Relaxed structures: Nb2MoAl12

A uniaxial stress strained Nb2MoAl12 along [010]. Positive strain is tensile. Indices refer to the conventional cell of the ordered crystal (Cm). The atoms and the rest of the lattice relaxed, so that the only stress is the imposed one.

Nb2MoAl12 (Cm), -1% uniaxial strain along [010], relaxed in r2SCAN (VASP):
{"group": "Cm", "cell": {"a": 5.326, "b": 17.76, "c": 5.275, "beta": 99.8}, "sites": [["Al", "2a", 0.0191, 0.5, 0.1611], ["Al", "2a", 0.1578, 0, 0.5319], ["Al", "4b", 0.035, 0.2515, 0.0753], ["Al", "4b", 0.1695, 0.4236, 0.7056], ["Al", "4b", 0.181, 0.1252, 0.8116], ["Al", "4b", 0.2148, 0.2673, 0.5829], ["Al", "4b", 0.3245, 0.3816, 0.2283], ["Mo", "2a", 0.007, 0, 0.0103], ["Nb", "4b", 0.3366, 0.135, 0.3344]]}

Nb2MoAl12 (Cm), -1% uniaxial strain along [010], relaxed in PBEsol (VASP):
{"group": "Cm", "cell": {"a": 5.33, "b": 17.733, "c": 5.281, "beta": 100.09}, "sites": [["Al", "2a", 0.0182, 0.5, 0.159], ["Al", "2a", 0.1557, 0, 0.5294], ["Al", "4b", 0.0341, 0.2513, 0.075], ["Al", "4b", 0.1735, 0.4234, 0.7035], ["Al", "4b", 0.1889, 0.124, 0.8136], ["Al", "4b", 0.2051, 0.2658, 0.5841], ["Al", "4b", 0.3244, 0.3815, 0.2288], ["Mo", "2a", 0.008, 0, 0.0104], ["Nb", "4b", 0.3364, 0.135, 0.3353]]}

Nb2MoAl12 (Cm), -0.5% uniaxial strain along [010], relaxed in r2SCAN (VASP):
{"group": "Cm", "cell": {"a": 5.319, "b": 17.85, "c": 5.268, "beta": 99.71}, "sites": [["Al", "2a", 0.0187, 0.5, 0.1623], ["Al", "2a", 0.1575, 0, 0.5315], ["Al", "4b", 0.0349, 0.2513, 0.0762], ["Al", "4b", 0.169, 0.4239, 0.7048], ["Al", "4b", 0.1811, 0.1251, 0.8118], ["Al", "4b", 0.2167, 0.2677, 0.5833], ["Al", "4b", 0.324, 0.3817, 0.2269], ["Mo", "2a", 0.0065, 0, 0.01], ["Nb", "4b", 0.3363, 0.1351, 0.3347]]}

Nb2MoAl12 (Cm), -0.5% uniaxial strain along [010], relaxed in PBEsol (VASP):
{"group": "Cm", "cell": {"a": 5.324, "b": 17.823, "c": 5.274, "beta": 100.02}, "sites": [["Al", "2a", 0.018, 0.5, 0.16], ["Al", "2a", 0.1556, 0, 0.529], ["Al", "4b", 0.034, 0.2511, 0.076], ["Al", "4b", 0.173, 0.4237, 0.7027], ["Al", "4b", 0.1889, 0.1239, 0.8135], ["Al", "4b", 0.2066, 0.2661, 0.5848], ["Al", "4b", 0.3239, 0.3816, 0.2276], ["Mo", "2a", 0.0076, 0, 0.0101], ["Nb", "4b", 0.3363, 0.1351, 0.3354]]}

Nb2MoAl12 (Cm), +0.5% uniaxial strain along [010], relaxed in r2SCAN (VASP):
{"group": "Cm", "cell": {"a": 5.307, "b": 18.029, "c": 5.254, "beta": 99.55}, "sites": [["Al", "2a", 0.018, 0.5, 0.1642], ["Al", "2a", 0.1565, 0, 0.5309], ["Al", "4b", 0.0347, 0.251, 0.0779], ["Al", "4b", 0.1681, 0.4245, 0.7032], ["Al", "4b", 0.1811, 0.1248, 0.8123], ["Al", "4b", 0.2206, 0.2684, 0.5841], ["Al", "4b", 0.3229, 0.3819, 0.2245], ["Mo", "2a", 0.0054, 0, 0.0097], ["Nb", "4b", 0.336, 0.1354, 0.3352]]}

Nb2MoAl12 (Cm), +0.5% uniaxial strain along [010], relaxed in PBEsol (VASP):
{"group": "Cm", "cell": {"a": 5.312, "b": 18.002, "c": 5.26, "beta": 99.91}, "sites": [["Al", "2a", 0.0175, 0.5, 0.1616], ["Al", "2a", 0.1552, 0, 0.5286], ["Al", "4b", 0.0339, 0.2508, 0.0777], ["Al", "4b", 0.1722, 0.4243, 0.7013], ["Al", "4b", 0.1888, 0.1236, 0.8136], ["Al", "4b", 0.2094, 0.2667, 0.586], ["Al", "4b", 0.3231, 0.3818, 0.2254], ["Mo", "2a", 0.0068, 0, 0.0097], ["Nb", "4b", 0.3362, 0.1354, 0.3357]]}

Nb2MoAl12 (Cm), +1% uniaxial strain along [010], relaxed in r2SCAN (VASP):
{"group": "Cm", "cell": {"a": 5.301, "b": 18.119, "c": 5.248, "beta": 99.5}, "sites": [["Al", "2a", 0.0177, 0.5, 0.1647], ["Al", "2a", 0.156, 0, 0.5308], ["Al", "4b", 0.0345, 0.2509, 0.0786], ["Al", "4b", 0.1678, 0.4249, 0.7025], ["Al", "4b", 0.1812, 0.1246, 0.8125], ["Al", "4b", 0.2221, 0.2688, 0.5845], ["Al", "4b", 0.3225, 0.382, 0.2235], ["Mo", "2a", 0.005, 0, 0.0096], ["Nb", "4b", 0.3359, 0.1355, 0.3355]]}

Nb2MoAl12 (Cm), +1% uniaxial strain along [010], relaxed in PBEsol (VASP):
{"group": "Cm", "cell": {"a": 5.306, "b": 18.091, "c": 5.253, "beta": 99.86}, "sites": [["Al", "2a", 0.0172, 0.5, 0.1623], ["Al", "2a", 0.1548, 0, 0.5283], ["Al", "4b", 0.0339, 0.2507, 0.0784], ["Al", "4b", 0.1716, 0.4246, 0.7007], ["Al", "4b", 0.1886, 0.1235, 0.8137], ["Al", "4b", 0.2112, 0.267, 0.5865], ["Al", "4b", 0.3227, 0.3819, 0.2245], ["Mo", "2a", 0.0063, 0, 0.0096], ["Nb", "4b", 0.3361, 0.1355, 0.3359]]}

Nb2MoAl12 (Cm), +1% uniaxial strain along [010], other dimensions held, relaxed in r2SCAN (VASP):
{"group": "Cm", "cell": {"a": 5.313, "b": 18.119, "c": 5.261, "beta": 99.63}, "sites": [["Al", "2a", 0.0178, 0.5, 0.164], ["Al", "2a", 0.1566, 0, 0.5305], ["Al", "4b", 0.0344, 0.2508, 0.0789], ["Al", "4b", 0.1688, 0.4248, 0.7021], ["Al", "4b", 0.1823, 0.1244, 0.8126], ["Al", "4b", 0.2195, 0.2683, 0.5848], ["Al", "4b", 0.3225, 0.382, 0.2238], ["Mo", "2a", 0.0052, 0, 0.0094], ["Nb", "4b", 0.336, 0.1354, 0.3356]]}

Nb2MoAl12 (Cm), +1% uniaxial strain along [010], other dimensions held, relaxed in PBEsol (VASP):
{"group": "Cm", "cell": {"a": 5.318, "b": 18.091, "c": 5.267, "beta": 99.96}, "sites": [["Al", "2a", 0.0172, 0.5, 0.1617], ["Al", "2a", 0.1553, 0, 0.528], ["Al", "4b", 0.0338, 0.2507, 0.0786], ["Al", "4b", 0.1725, 0.4246, 0.7003], ["Al", "4b", 0.1898, 0.1232, 0.8139], ["Al", "4b", 0.2089, 0.2665, 0.5867], ["Al", "4b", 0.3227, 0.3819, 0.2246], ["Mo", "2a", 0.0065, 0, 0.0093], ["Nb", "4b", 0.3362, 0.1354, 0.336]]}
